Relaxed structures: BaPdN

In BaPdN, one N atom in 8 was replaced by C, O or Cl. All runs used one cell of 24 atoms, in which the atoms and the lattice relaxed.

C substituting for N in BaPdN (P42/mmc), 1 in 8, relaxed in r2SCAN:
{"group": "Immm", "cell": {"a": 7.8, "b": 7.861, "c": 16.568}, "sites": [["Ba", "8l", 0, 0.2442, 0.1282], ["Ba", "8l", 0, 0.2496, 0.3758], ["C", "2d", 0, 0.5, 0], ["N", "2a", 0, 0, 0], ["N", "2b", 0, 0.5, 0.5], ["N", "2c", 0, 0, 0.5], ["N", "8k", 0.25, 0.25, 0.25], ["Pd", "4e", 0.2497, 0, 0], ["Pd", "4f", 0.2442, 0.5, 0], ["Pd", "8m", 0.2487, 0.5, 0.2496]]}

C substituting for N in BaPdN (P42/mmc), 1 in 8, relaxed in PBEsol:
{"group": "Immm", "cell": {"a": 7.726, "b": 7.754, "c": 16.386}, "sites": [["Ba", "8l", 0, 0.2448, 0.1275], ["Ba", "8l", 0, 0.2494, 0.3759], ["C", "2d", 0, 0.5, 0], ["N", "2a", 0, 0, 0], ["N", "2b", 0, 0.5, 0.5], ["N", "2c", 0, 0, 0.5], ["N", "8k", 0.25, 0.25, 0.25], ["Pd", "4e", 0.2498, 0, 0], ["Pd", "4f", 0.2453, 0.5, 0], ["Pd", "8m", 0.2489, 0.5, 0.2496]]}

O substituting for N in BaPdN (P42/mmc), 1 in 8, relaxed in r2SCAN:
{"group": "Immm", "cell": {"a": 7.78, "b": 7.973, "c": 16.266}, "sites": [["Ba", "8m", 0.2449, 0.5, 0.3781], ["Ba", "8m", 0.2489, 0.5, 0.1246], ["N", "2a", 0, 0, 0], ["N", "2c", 0, 0, 0.5], ["N", "2d", 0, 0.5, 0], ["N", "8k", 0.25, 0.25, 0.25], ["O", "2b", 0, 0.5, 0.5], ["Pd", "4g", 0, 0.2502, 0], ["Pd", "4h", 0, 0.2429, 0.5], ["Pd", "8l", 0, 0.2485, 0.2498]]}

O substituting for N in BaPdN (P42/mmc), 1 in 8, relaxed in PBEsol:
{"group": "Immm", "cell": {"a": 7.705, "b": 7.852, "c": 16.112}, "sites": [["Ba", "8m", 0.245, 0, 0.1223], ["Ba", "8m", 0.2486, 0, 0.3751], ["N", "2b", 0, 0.5, 0.5], ["N", "2c", 0, 0, 0.5], ["N", "2d", 0, 0.5, 0], ["N", "8k", 0.25, 0.25, 0.25], ["O", "2a", 0, 0, 0], ["Pd", "4g", 0, 0.2568, 0], ["Pd", "4h", 0, 0.2499, 0.5], ["Pd", "8l", 0, 0.2516, 0.2501]]}

Cl substituting for N in BaPdN (P42/mmc), 1 in 8, relaxed in r2SCAN:
24
Lattice="8.193 0 0 0 -7.8393 0.0004 -4.0965 3.92 -8.2191" pbc="T T T"
Pd -1.89 -1.962 -8.011
Pd 1.872 -1.962 -8.011
Ba -0.009 -3.966 -6.192
Ba -0.009 0.046 -6.193
Ba 4.088 -4.027 -6.079
Ba 4.088 0.109 -6.079
Pd 2.034 -5.879 -4.084
Pd 6.142 -5.879 -4.084
N 2.05 -3.92 -4.116
N 6.126 -3.92 -4.116
Pd 2.064 -1.959 -4.148
Pd 6.112 -1.959 -4.148
N 2.049 0.001 -4.116
N 6.127 0.001 -4.116
Ba -0.009 -3.768 -2.21
Ba -0.009 -0.149 -2.208
Ba 4.088 -3.907 -2.015
Ba 4.088 -0.013 -2.016
Cl -0.009 -5.876 -0.121
N 4.088 -5.88 -0.123
N -0.009 -1.96 -0.021
Pd 2.035 -1.96 -0.014
N 4.088 -1.96 -0.006
Pd 6.141 -1.96 -0.014

Cl substituting for N in BaPdN (P42/mmc), 1 in 8, relaxed in PBEsol:
24
Lattice="8.0699 0 0 0 -7.7499 -0.0006 -4.035 3.8743 -8.1358" pbc="T T T"
Pd -1.872 -1.935 -7.9
Pd 1.855 -1.935 -7.9
Ba -0.009 -3.928 -6.116
Ba -0.009 0.055 -6.114
Ba 4.026 -3.976 -6.037
Ba 4.026 0.098 -6.036
N 2.029 -3.876 -4.076
N 6.024 -3.876 -4.076
Pd 2.044 -1.938 -4.111
Pd 6.009 -1.938 -4.111
N 2.029 0 -4.075
N 6.023 0 -4.075
Pd 2.014 -5.813 -4.044
Pd 6.039 -5.813 -4.044
Ba -0.009 -3.724 -2.194
Ba -0.009 -0.156 -2.195
Ba 4.026 -3.868 -1.994
Ba 4.026 -0.006 -1.994
Cl -0.009 -5.816 -0.162
N 4.026 -5.811 -0.081
N -0.009 -1.938 -0.033
Pd 2.005 -1.938 -0.02
N 4.026 -1.937 -0.011
Pd 6.048 -1.938 -0.02
